LiCoAs2O7 (C2)

The starting structure is that of LiFeAs2O7 (C2), with Fe replaced by Co.

Method
VASP relaxed the atoms and the lattice in PBE+U, with PBE PAW potentials (Li_sv, O, Co, As), a 520 eV cutoff, Gaussian smearing of 0.05 eV, U = 3.32 eV on Co d and 5×5×2 k-points along the computed cell's own vectors. r2SCAN was run once at that geometry, with no U, from the same starting spins. The spins are collinear and spin–orbit coupling is left out, so no moment has an orbital part. An atom's moment is the part within a sphere round it, so the atoms' moments needn't add up to the cell's. In a test, such moments on V to Ni lay typically 0.2 to 0.4 μB from measured ordered moments. In a test, a search of spin orders like the one below ended with antiparallel spins for three in four known antiferromagnets, and with parallel ones for seven in eight ferromagnets.

Computing times, on virtual CPUs of a shared Intel Xeon server
Method | k-points | Work | Runs | Total CPU time
PBE+U (VASP) | 5×5×2 | 1 cell of 22 atoms, relaxed | 20 | 5.5 h
r2SCAN (VASP) | 5×5×2 | 1 cell of 22 atoms, fixed geometry | 1 | 58 min
A total includes any relaxation, mostly from another method's geometry, and further runs for band edges, spin states, other properties or references, whose cells and meshes can differ.

The PBE+U formation energy is against the pure elements, each relaxed by the same method but with no U on Co. It includes the fitted corrections of Wang et al. (2021) that the Materials Project uses: −0.687 eV for each O and −1.638 eV for each Co. In a test on known compounds, such values lay typically 0.05 eV per atom from measured enthalpies, and over 0.18 in one case of ten. It doesn't show whether the crystal is stable against other compounds.

Structure
The crystal is monoclinic (C2). Its 22-atom cell in fractional coordinates:
a, b, c = 4.792, 5.363, 10.725 Å; α, β, γ = 103.3°, 98.1°, 98.1°
Li 0 0.624 0.188
Li 0 0.624 0.688
O 0.8308 0.2285 0.132
O 0.1692 0.736 0.3858
O 0.7393 0.9803 0.3375
O 0.2607 0.3249 0.0099
O 0.2725 0.9182 0.143
O 0.7275 0.7139 0.0409
O 0.5 0.4208 0.2896
O 0.8308 0.2285 0.632
O 0.1692 0.736 0.8858
O 0.7393 0.9803 0.8375
O 0.2607 0.3249 0.5099
O 0.2725 0.9182 0.643
O 0.7275 0.7139 0.5409
O 0.5 0.4208 0.7896
Co 0 0.9983 0.5008
Co 0 0.9983 0.0008
As 0.593 0.1143 0.222
As 0.407 0.556 0.4429
As 0.593 0.1143 0.722
As 0.407 0.556 0.9429

Spin moments in μB, in the same order of atoms:
PBE+U: 0.00 0.00 −0.12 0.13 0.07 −0.09 −0.08 −0.10 0.00 0.12 −0.13 −0.07 0.09 0.08 0.10 0.00 3.12 −3.12 0.00 0.02 0.00 −0.02
r2SCAN: 0.00 0.00 −0.14 0.14 0.08 −0.10 −0.09 −0.11 0.00 0.14 −0.14 −0.08 0.10 0.09 0.11 0.00 3.09 −3.09 0.01 0.01 −0.01 −0.01

Results
Property | Method and value
Net spin moment of the 22-atom cell | PBE+U gives 0.00 μB, r2SCAN gives 0.00 μB
Formation energy | PBE+U gives −1.690 eV/atom
Volume | PBE+U gives 11.87 Å³ per atom

In PBE+U the state given has antiparallel spins that cancel, and a gap at the computed k-points. Its spins started with sizes of 4 μB on Co. The cell was doubled to hold this order. The crystal was first relaxed from a start with parallel spins, and two other patterns of signs were then tried at that geometry. The lower lay 15 meV per atom of Co below the first state, so it was relaxed in its turn and is the one given. The first had parallel spins, with a net moment of 8.00 μB for this cell. An order that wasn't tried may lie lower. The same was done from low starting moments on Co, which ended 29 meV per atom higher, with no moment on Co. The relaxation kept the symmetry of the atoms and their starting spins. Any distortions of under 0.02 Å were then averaged out.